Relaxed structures: NbSe2

Biaxial strain was applied to a sheet of NbSe2 in its plane. Positive strain is tensile. Only the atoms relaxed in the strained cells.

A sheet of NbSe2, -1.5% biaxial strain in its plane, relaxed in PBE (Quantum ESPRESSO):
3
Lattice="3.4217 0 0 -1.7108 2.9633 0 0 0 16.3634" pbc="T T F"
Se 0 1.976 6.488
Nb 1.711 0.988 8.183
Se 0 1.976 9.879

A sheet of NbSe2, -0.75% biaxial strain in its plane, relaxed in PBE (Quantum ESPRESSO):
3
Lattice="3.4477 0 0 -1.7239 2.9858 0 0 0 16.3634" pbc="T T F"
Se 0 1.991 6.497
Nb 1.724 0.995 8.183
Se 0 1.991 9.87

A sheet of NbSe2, +0.75% biaxial strain in its plane, relaxed in PBE (Quantum ESPRESSO):
3
Lattice="3.4998 0 0 -1.7499 3.0309 0 0 0 16.3634" pbc="T T F"
Se 0 2.021 6.514
Nb 1.75 1.01 8.183
Se 0 2.021 9.853

A sheet of NbSe2, +1.5% biaxial strain in its plane, relaxed in PBE (Quantum ESPRESSO):
3
Lattice="3.5259 0 0 -1.7629 3.0535 0 0 0 16.3634" pbc="T T F"
Se 0 2.036 6.522
Nb 1.763 1.018 8.183
Se 0 2.036 9.845
